Monoclinic SnSi5P8 from first principles

This crystal was modelled from Si3N4 (P63/m) by replacing 16.7% of the Si by Sn in an ordered pattern, then replacing N by P.

Our DFT code relaxed the cell in r2SCAN, with our DFT code's soft PAW datasets, plane waves to 500 eV, Gaussian smearing of 0.1 eV. That geometry also served for the hybrid HSE06 (our DFT code). A copy was also relaxed with PBEsol (our DFT code).

Computing times, on virtual CPUs of a shared AMD EPYC server
Method | k-points | One run
r2SCAN (our DFT code) | 4×4×9 | 3.2 min on 1 CPU
r2SCAN (VASP) | 4×4×9 | not given
PBEsol (our DFT code) | 4×4×9 | 2.1 min on 1 CPU
r2SCAN+SOC (our DFT code) | 4×4×9 | 3.1 min on 2 CPUs
mTASK (VASP) | 4×4×9 | not given
HSE06 (our DFT code) | 2×2×5 | 96 s on 1 CPU
HSEsol+SOC (our DFT code) | 2×2×5 | 3.2 min on 4 CPUs
One run is the wall time to compute the 14-atom cell from scratch, at fixed geometry with those k-points, plus any analysis of its bands, orbitals and charges, which differs between methods.

An atom moved by 1.9 Å as the cell relaxed, so its bonds may not be those that it was built with. A machine-learned potential finds that this structure, once disturbed, distorts and gains at least 20 meV per atom. The formation energy's elemental references include orthorhombic P.

data_SnSi5P8
_symmetry_space_group_name_H-M 'Pm'
_symmetry_Int_Tables_number 6
_cell_length_a 9.852
_cell_length_b 3.61
_cell_length_c 10.194
_cell_angle_alpha 90
_cell_angle_beta 118.65
_cell_angle_gamma 90
loop_
_atom_site_label
_atom_site_fract_x
_atom_site_fract_y
_atom_site_fract_z
P1 0.3282 0.5 0.6571
P2 0.6665 0 0.3279
P3 0.9715 0.5 0.6655
P4 0.0347 0 0.3557
P5 0.2969 0 0.9876
P6 0.7302 0.5 0.0346
P7 0.3227 0.5 0.3075
P8 0.6442 0 0.665
Sn1 0.4375 0.5 0.9338
Si1 0.7803 0 0.1899
Si2 0.4165 0 0.2394
Si3 0.4859 0.5 0.5587
Si4 0.0745 0.5 0.507
Si5 0.8103 0 0.5703

Band gap (eV): r2SCAN gives 0.23, HSE06 gives 0.62, PBEsol gives 0.00
Formation energy (eV/atom): r2SCAN gives −0.079, PBEsol gives −0.041
Volume per atom (Å³): r2SCAN gives 22.73, PBEsol gives 22.16

The r2SCAN gap is so narrow that the bands may be crossed or inverted.

At 0 K, the machine-learned potential PET-MAD-S 1.6 finds it unstable, with imaginary vibration at the zone centre (down to 91i cm⁻¹).